Relaxed structures: Ag2InTaO5

Hydrostatic pressure was applied to Ag2InTaO5. The atoms and the lattice relaxed at each pressure.

Ag2InTaO5 (P4mm), at 5 GPa, relaxed in r2SCAN (VASP):
{"group": "P4mm", "cell": {"a": 3.952, "c": 7.945}, "sites": [["Ag", "1a", 0, 0, 0.0226], ["Ag", "1a", 0, 0, 0.4197], ["In", "1b", 0.5, 0.5, 0.2586], ["O", "1b", 0.5, 0.5, 0.5309], ["O", "2c", 0, 0.5, 0.2087], ["O", "2c", 0, 0.5, 0.7971], ["Ta", "1b", 0.5, 0.5, 0.7567]]}

Ag2InTaO5 (P4mm), at 5 GPa, relaxed in PBE (VASP):
{"group": "P4mm", "cell": {"a": 3.972, "c": 8.122}, "sites": [["Ag", "1a", 0, 0, 0.0233], ["Ag", "1a", 0, 0, 0.4153], ["In", "1b", 0.5, 0.5, 0.2648], ["O", "1b", 0.5, 0.5, 0.5343], ["O", "2c", 0, 0.5, 0.2055], ["O", "2c", 0, 0.5, 0.7971], ["Ta", "1b", 0.5, 0.5, 0.7571]]}

Ag2InTaO5 (P4mm), at 10 GPa, relaxed in r2SCAN (VASP):
{"group": "P4mm", "cell": {"a": 3.933, "c": 7.72}, "sites": [["Ag", "1a", 0, 0, 0.0206], ["Ag", "1a", 0, 0, 0.4273], ["In", "1b", 0.5, 0.5, 0.2535], ["O", "1b", 0.5, 0.5, 0.5287], ["O", "2c", 0, 0.5, 0.2068], ["O", "2c", 0, 0.5, 0.7981], ["Ta", "1b", 0.5, 0.5, 0.7601]]}

Ag2InTaO5 (P4mm), at 10 GPa, relaxed in PBE (VASP):
{"group": "P4mm", "cell": {"a": 3.949, "c": 7.864}, "sites": [["Ag", "1a", 0, 0, 0.0208], ["Ag", "1a", 0, 0, 0.4235], ["In", "1b", 0.5, 0.5, 0.2599], ["O", "1b", 0.5, 0.5, 0.5324], ["O", "2c", 0, 0.5, 0.2022], ["O", "2c", 0, 0.5, 0.7987], ["Ta", "1b", 0.5, 0.5, 0.7616]]}

Ag2InTaO5 (P4mm), at 15 GPa, relaxed in r2SCAN (VASP):
{"group": "P4mm", "cell": {"a": 3.919, "c": 7.518}, "sites": [["Ag", "1a", 0, 0, 0.0191], ["Ag", "1a", 0, 0, 0.435], ["In", "1b", 0.5, 0.5, 0.2479], ["O", "1b", 0.5, 0.5, 0.5263], ["O", "2c", 0, 0.5, 0.2063], ["O", "2c", 0, 0.5, 0.7981], ["Ta", "1b", 0.5, 0.5, 0.7628]]}

Ag2InTaO5 (P4mm), at 15 GPa, relaxed in PBE (VASP):
{"group": "P4mm", "cell": {"a": 3.933, "c": 7.647}, "sites": [["Ag", "1a", 0, 0, 0.0189], ["Ag", "1a", 0, 0, 0.4315], ["In", "1b", 0.5, 0.5, 0.2552], ["O", "1b", 0.5, 0.5, 0.5305], ["O", "2c", 0, 0.5, 0.2004], ["O", "2c", 0, 0.5, 0.7989], ["Ta", "1b", 0.5, 0.5, 0.7653]]}
